Relaxed structures: VRh3

The amount of Ti in VRh3 was varied, by putting it in place of one V atom in cells of 32 and 16 atoms. In each cell the atoms and the lattice relaxed.

VRh3 (Pm-3m), relaxed in vdW-DF3-opt1 (Quantum ESPRESSO):
{"group": "Pm-3m", "cell": {"a": 3.77}, "sites": [["Rh", "3c", 0, 0.5, 0.5], ["V", "1a", 0, 0, 0]]}

VRh3 (Pm-3m), relaxed in HSEsol (our DFT code):
{"group": "Pm-3m", "cell": {"a": 3.725}, "sites": [["Rh", "3c", 0, 0.5, 0.5], ["V", "1a", 0, 0, 0]]}

Ti substituting for V in VRh3 (Pm-3m), 12.5% Ti, relaxed in r2SCAN (our DFT code):
{"group": "Pm-3m", "cell": {"a": 7.559}, "sites": [["Rh", "12i", 0, 0.2524, 0.2524], ["Rh", "12j", 0.2505, 0.2505, 0.5], ["Ti", "1a", 0, 0, 0], ["V", "1b", 0.5, 0.5, 0.5], ["V", "3c", 0, 0.5, 0.5], ["V", "3d", 0, 0, 0.5]]}

Ti substituting for V in VRh3 (Pm-3m), 12.5% Ti, relaxed in PBEsol (our DFT code):
{"group": "Pm-3m", "cell": {"a": 7.521}, "sites": [["Rh", "12i", 0, 0.2523, 0.2523], ["Rh", "12j", 0.2506, 0.2506, 0.5], ["Ti", "1a", 0, 0, 0], ["V", "1b", 0.5, 0.5, 0.5], ["V", "3c", 0, 0.5, 0.5], ["V", "3d", 0, 0, 0.5]]}

Ti substituting for V in VRh3 (Pm-3m), 12.5% Ti, relaxed in vdW-DF3-opt1 (Quantum ESPRESSO):
{"group": "Pm-3m", "cell": {"a": 7.551}, "sites": [["Rh", "12i", 0, 0.2522, 0.2522], ["Rh", "12j", 0.2505, 0.2505, 0.5], ["Ti", "1a", 0, 0, 0], ["V", "1b", 0.5, 0.5, 0.5], ["V", "3c", 0, 0.5, 0.5], ["V", "3d", 0, 0, 0.5]]}

Ti substituting for V in VRh3 (Pm-3m), 12.5% Ti, relaxed in r2SCAN+SOC (our DFT code):
{"group": "Pm-3m", "cell": {"a": 7.56}, "sites": [["Rh", "12i", 0, 0.2524, 0.2524], ["Rh", "12j", 0.2506, 0.2506, 0.5], ["Ti", "1a", 0, 0, 0], ["V", "1b", 0.5, 0.5, 0.5], ["V", "3c", 0, 0.5, 0.5], ["V", "3d", 0, 0, 0.5]]}

Ti substituting for V in VRh3 (Pm-3m), 12.5% Ti, relaxed in HSE06 (our DFT code):
{"group": "Pm-3m", "cell": {"a": 7.516}, "sites": [["Rh", "12i", 0, 0.2525, 0.2525], ["Rh", "12j", 0.2505, 0.2505, 0.5], ["Ti", "1a", 0, 0, 0], ["V", "1b", 0.5, 0.5, 0.5], ["V", "3c", 0, 0.5, 0.5], ["V", "3d", 0, 0, 0.5]]}

Ti substituting for V in VRh3 (Pm-3m), 12.5% Ti, relaxed in HSEsol (our DFT code):
{"group": "Pm-3m", "cell": {"a": 7.461}, "sites": [["Rh", "12i", 0, 0.2524, 0.2524], ["Rh", "12j", 0.2505, 0.2505, 0.5], ["Ti", "1a", 0, 0, 0], ["V", "1b", 0.5, 0.5, 0.5], ["V", "3c", 0, 0.5, 0.5], ["V", "3d", 0, 0, 0.5]]}

Ti substituting for V in VRh3 (Pm-3m), 25% Ti, relaxed in r2SCAN (our DFT code):
{"group": "Im-3m", "cell": {"a": 7.57}, "sites": [["Rh", "24h", 0, 0.252, 0.252], ["Ti", "2a", 0, 0, 0], ["V", "6b", 0, 0, 0.5]]}

Ti substituting for V in VRh3 (Pm-3m), 25% Ti, relaxed in PBEsol (our DFT code):
{"group": "Im-3m", "cell": {"a": 7.532}, "sites": [["Rh", "24h", 0, 0.2519, 0.2519], ["Ti", "2a", 0, 0, 0], ["V", "6b", 0, 0, 0.5]]}

Ti substituting for V in VRh3 (Pm-3m), 25% Ti, relaxed in vdW-DF3-opt1 (Quantum ESPRESSO):
{"group": "Im-3m", "cell": {"a": 7.562}, "sites": [["Rh", "24h", 0, 0.2518, 0.2518], ["Ti", "2a", 0, 0, 0], ["V", "6b", 0, 0, 0.5]]}

Ti substituting for V in VRh3 (Pm-3m), 25% Ti, relaxed in r2SCAN+SOC (our DFT code):
{"group": "Im-3m", "cell": {"a": 7.571}, "sites": [["Rh", "24h", 0, 0.2519, 0.2519], ["Ti", "2a", 0, 0, 0], ["V", "6b", 0, 0, 0.5]]}

Ti substituting for V in VRh3 (Pm-3m), 25% Ti, relaxed in HSE06 (our DFT code):
{"group": "Im-3m", "cell": {"a": 7.529}, "sites": [["Rh", "24h", 0, 0.2522, 0.2522], ["Ti", "2a", 0, 0, 0], ["V", "6b", 0, 0, 0.5]]}

Ti substituting for V in VRh3 (Pm-3m), 25% Ti, relaxed in HSEsol (our DFT code):
{"group": "Im-3m", "cell": {"a": 7.473}, "sites": [["Rh", "24h", 0, 0.2522, 0.2522], ["Ti", "2a", 0, 0, 0], ["V", "6b", 0, 0, 0.5]]}
